GeNi2O4 (I-42m)

GeNi2O4 was modelled from GeCu2O4 (I-42m; itself made from Cu2SiO4 by substitution) by replacing Cu by Ni.

Method
The geometry is from PBE (Quantum ESPRESSO, 45 Ry cutoff) under symmetry constraints.

Computing times, on virtual CPUs of a shared server
Method | k-points | One run
PBE (Quantum ESPRESSO) | 10×10×10 | 4.1 min on 8 CPUs
r2SCAN (VASP) | 10×10×10 | not given
One run is the wall time to compute the 7-atom cell from scratch, at fixed geometry with those k-points, plus any analysis of its bands, orbitals and charges, which differs between methods.

The cell's proportions changed by 36% as it relaxed. PBE often misses the gap of magnetic compounds like this one. Bulk GeNi2O4 was computed with parallel spins. At its relaxed geometry under PBE, one antiparallel start ends about 185 meV per magnetic atom higher, and no other order was tried.

Structure
The crystal is tetragonal (I-42m). Its primitive cell in extended XYZ format, in Å:
7
Lattice="-2.4361 2.4361 3.8811 2.4361 -2.4361 3.8811 2.4361 2.4361 -3.8811" pbc="T T T"
O 1.413 1.413 1.05
O -1.023 1.023 2.831
O 1.023 -1.023 2.831
O 1.023 1.023 4.931
Ni 2.436 0 1.941
Ni 0 2.436 1.941
Ge 0 0 3.881

Ni has 4 O at 1.96 Å; Ge has 4 O at 1.79 Å.

Properties
Method | Formation energy (eV/atom) | Spin moment per atom (μB) | Volume per atom (Å³)
PBE | −0.933 | 0.57 | 13.16

It has no band gap in PBE. The machine-learned potential PET-OMat-S has no result, as it relaxes the crystal to another structure.